La3BiO6 (R-3)

The starting structure is a calculated one from the Alexandria database (agm003571103).

Structure relaxed by r2SCAN in a DFT program. Also run on that structure: the hybrid HSE06. Relaxed separately: PBEsol and the machine-learned potential SevenNet-l3i5.

Computing times, on virtual CPUs of a shared Intel Xeon server
Method | k-points | One run
r2SCAN | 3×3×3 | 84 s on 1 CPU
PBEsol | 3×3×3 | 49 s on 1 CPU
r2SCAN+D4 | 3×3×3 | 52 s on 1 CPU
HSE06 | 2×2×2 | 99 s on 1 CPU
DD-RSH-CAM | 2×2×2 | 2.6 min on 1 CPU
SevenNet-l3i5 | n/a | 1.4 s on 1 CPU
One run is the wall time to compute the 20-atom cell from scratch, at fixed geometry with those k-points, plus any analysis of its bands, orbitals and charges, which differs between methods. One run of DD-RSH-CAM leaves out the run for its permittivity.

Spin-orbit coupling is left out of the properties listed below, though the crystal holds Bi.

Property | Method and value
Band gap (eV) | r2SCAN gives 3.12, HSE06 gives 3.87, PBEsol gives 2.79
Formation energy (eV/atom) | r2SCAN gives −3.056, PBEsol gives −2.893, SevenNet-l3i5 gives −2.886
Volume per atom (Å³) | r2SCAN gives 18.13, PBEsol gives 17.75, SevenNet-l3i5 gives 18.37
Mean static permittivity | PBEsol gives 30.5
Bulk modulus (GPa) | PBEsol gives 121, SevenNet-l3i5 gives 115
Harmonic-mean electron mass (m_e) | r2SCAN gives 2.089, PBEsol gives 1.980
Harmonic-mean hole mass (m_e) | r2SCAN gives 2.68, PBEsol gives 2.68
Long-wavelength refractive index | r2SCAN gives 2.12, PBEsol gives 2.21

In r2SCAN the gap is indirect; the valence edge is mainly O p.

At 0 K, r2SCAN finds a vibration that is very soft or unstable, though PBEsol finds no imaginary vibration at the zone centre.

data_La3BiO6
_symmetry_space_group_name_H-M 'R-3'
_symmetry_Int_Tables_number 148
_cell_length_a 10.254
_cell_length_b 10.254
_cell_length_c 11.948
_cell_angle_alpha 90
_cell_angle_beta 90
_cell_angle_gamma 120
loop_
_atom_site_label
_atom_site_fract_x
_atom_site_fract_y
_atom_site_fract_z
O1 0.1879 0.1599 0.1287
O2 0.0287 0.2192 0.4045
La1 0.0389 0.2656 0.2087
Bi1 0 0 0
Bi2 0 0 0.5

La has 6 O at 2.38 to 2.51 Å; Bi has 6 O at 2.37 to 2.40 Å.